Computed properties of KLiSeO4 (F-43m)

This crystal was derived from CsLiSeO4 (F-43m) by replacing Cs by K.

We optimised the atoms and lattice with plane-wave HSE06 in VASP, keeping the symmetry. We then ran MN15-L (VASP) on the result. For comparison we relaxed it with r2SCAN (VASP) and the machine-learned potential MACE-MPA-0+D3(BJ).

Computing times, on virtual CPUs of a shared AMD EPYC server
Method | k-points | One run
HSE06 (VASP) | 5×5×5 | 6.6 min on 8 CPUs
r2SCAN (VASP) | 5×5×5 | 80 s on 1 CPU
MN15-L (VASP) | 5×5×5 | 11 min on 1 CPU
LAK (VASP) | 5×5×5 | 1.7 min on 1 CPU
DSH (VASP) | 3×3×3 | 3 min on 1 CPU
HSE06+BSE (VASP) | 6×6×6 | 10 min on 16 CPUs
MACE-MPA-0+D3(BJ) | n/a | under 1 s on 1 CPU
One run is the wall time to compute the 7-atom cell from scratch, at fixed geometry with those k-points, plus any analysis of its bands, orbitals and charges, which differs between methods. One run of DSH (VASP) leaves out the run for its permittivity. The time of a method with +BSE in its name includes its semilocal bands and screening, but not the run whose gap it borrows.

A machine-learned potential finds that this structure, once disturbed, distorts and gains at least 57 meV per atom. MN15-L is a nonseparable meta-GGA of the Minnesota family, fitted mostly to molecules. MN15-L typically makes a semiconductor's gap 0.5 eV too narrow.

data_KLiSeO4
_symmetry_space_group_name_H-M 'F-43m'
_symmetry_Int_Tables_number 216
_cell_length_a 8.049
_cell_length_b 8.049
_cell_length_c 8.049
_cell_angle_alpha 90
_cell_angle_beta 90
_cell_angle_gamma 90
loop_
_atom_site_label
_atom_site_fract_x
_atom_site_fract_y
_atom_site_fract_z
Li1 0.25 0.25 0.25
O1 0.1169 0.1169 0.3831
Se1 0 0 0.5
K1 0 0 0

At 0 K, PBEsol in the program VASP finds it unstable, with imaginary vibration at the zone centre (down to 127i cm⁻¹).

Property | HSE06 | r2SCAN | MACE-MPA-0+D3(BJ) | MN15-L
Band gap (eV) | 5.83 | 4.64 | n/a | 2.65
Formation energy (eV/atom) | −1.453 | −1.526 | −1.540 | n/a
Volume per atom (Å³) | 18.63 | 18.48 | 18.77 | n/a
Harmonic-mean electron mass (m_e) | n/a | 0.653 | n/a | 0.918
Highest TO phonon at Γ (cm⁻¹) | n/a | n/a | 882 | n/a

In HSE06 the conduction edge is mainly O s and O p. The hybrid DSH in the program VASP disagrees on the band gap, giving 9.13 eV. Excitons were added by the Bethe-Salpeter equation (HSE06+BSE, in VASP), on PBEsol bands moved rigidly to the gap of HSE06. In tests, such excitons' binding energies lay up to 35% above those of published calculations. The ions are held still. In a polar crystal their screening weakens the real binding, at times severalfold if it is well under 1 eV. The equation's k-mesh and limited bands can put its refractive index 5% off, or 10% near the absorption edge. HSE06's gap is often 1 to 3 eV too narrow in a wide-gap crystal, and about 1 eV in a thin film, which puts the excitons too low by as much, and an index up to 15% too high. In HSE06+BSE, the lowest direct exciton's binding energy is 2.59 eV, the lowest bright exciton's energy is 4.88 eV and the mean refractive index at 589 nm is 1.58. The binding energy counts from the smallest direct gap, and that exciton is dark or weak.